Crystal record: Co3NiSn4 (R3)

This crystal was derived from Co3NiSi4 (R3; itself made from CoSi by substitution) by replacing Si by Sn.

VASP relaxed the cell in PBE, with PBE PAW potentials (Co, Ni, Sn_d), a 500 eV cutoff, Gaussian smearing of 0.1 eV. A copy was also relaxed with the machine-learned potential PET-OMat-S.

Computing times, on virtual CPUs of a shared server
Method | k-points | One run
PBE (VASP) | 9×9×9 | 1.7 min on 6 CPUs
rSCAN (VASP) | 9×9×9 | 5.5 min on 4 CPUs
PET-OMat-S | n/a | under 1 s on 1 CPU
One run is the wall time to compute the 8-atom cell from scratch, at fixed geometry with those k-points, plus any analysis of its bands, orbitals and charges, which differs between methods.

The density of states is a broadened average over interpolated bands, and can be 20% or more from the value at the Fermi level itself. The properties listed below are for a state with no moment on Co or Ni.

data_Co3NiSn4
_symmetry_space_group_name_H-M 'R3'
_symmetry_Int_Tables_number 146
_cell_length_a 7.116
_cell_length_b 7.116
_cell_length_c 8.729
_cell_angle_alpha 90
_cell_angle_beta 90
_cell_angle_gamma 120
loop_
_atom_site_label
_atom_site_fract_x
_atom_site_fract_y
_atom_site_fract_z
Sn1 0.1056 0.3924 0.0551
Sn2 0 0 0.836
Co1 0.0678 0.6433 0.2848
Ni1 0 0 0.1444

At 0 K, PET-OMat-S finds no imaginary vibration in a supercell of 64 atoms. In PBE it is unstable against its elements.

Formation energy (eV/atom): PBE gives 0.031, PET-OMat-S gives 0.028
Volume per atom (Å³): PBE gives 15.95, PET-OMat-S gives 15.91
Bulk modulus (GPa): PET-OMat-S gives 116
Density of states at E_F (states/eV per atom): PBE gives 0.49

It has no band gap in PBE, and the states at the Fermi level are mainly Co d.